Sb4S3Te3 (C2/m)

This crystal was modelled from Sb4Se3Te3 (C2/m; itself made from Bi2Te3 by substitution) by replacing Se by S.

How was it computed?
Structure relaxed by PBEsol in the program VASP. Relaxed separately: the machine-learned potential SevenNet-l3i5.

Computing times, on virtual CPUs of a shared server
Method | k-points | One run
PBEsol (VASP) | 7×4×3 | 4.3 min on 1 CPU
HSE06 (VASP) | 4×2×2 | 11 min on 2 CPUs
SevenNet-l3i5 | n/a | under 1 s on 1 CPU
One run is the wall time to compute the 10-atom cell from scratch, at fixed geometry with those k-points, plus any analysis of its bands, orbitals and charges, which differs between methods.

The formation energy's elemental references include the S8 molecule.

Where are the atoms?
data_Sb4S3Te3
_symmetry_space_group_name_H-M 'C2/m'
_symmetry_Int_Tables_number 12
_cell_length_a 19.409
_cell_length_b 4.078
_cell_length_c 7.057
_cell_angle_alpha 90
_cell_angle_beta 96
_cell_angle_gamma 90
loop_
_atom_site_label
_atom_site_fract_x
_atom_site_fract_y
_atom_site_fract_z
S1 0 0 0
S2 0.3287 0 0.1137
Sb1 0.1005 0 0.7114
Sb2 0.5931 0 0.1714
Te1 0.1843 0 0.377
Te2 0 0.5 0.5

Sb has 3 S at 2.64 to 2.96 and 3 Te at 2.98 to 3.10 Å.

What does the calculation predict?
Formation energy (eV/atom): PBEsol gives −0.165, SevenNet-l3i5 gives −0.161
Volume per atom (Å³): PBEsol gives 27.77, SevenNet-l3i5 gives 30.80
Bulk modulus (GPa): SevenNet-l3i5 gives 14

It has no band gap in PBEsol.

What is known of its stability?
At 0 K, SevenNet-l3i5 finds it unstable, with imaginary vibration at the zone centre (down to 31i cm⁻¹).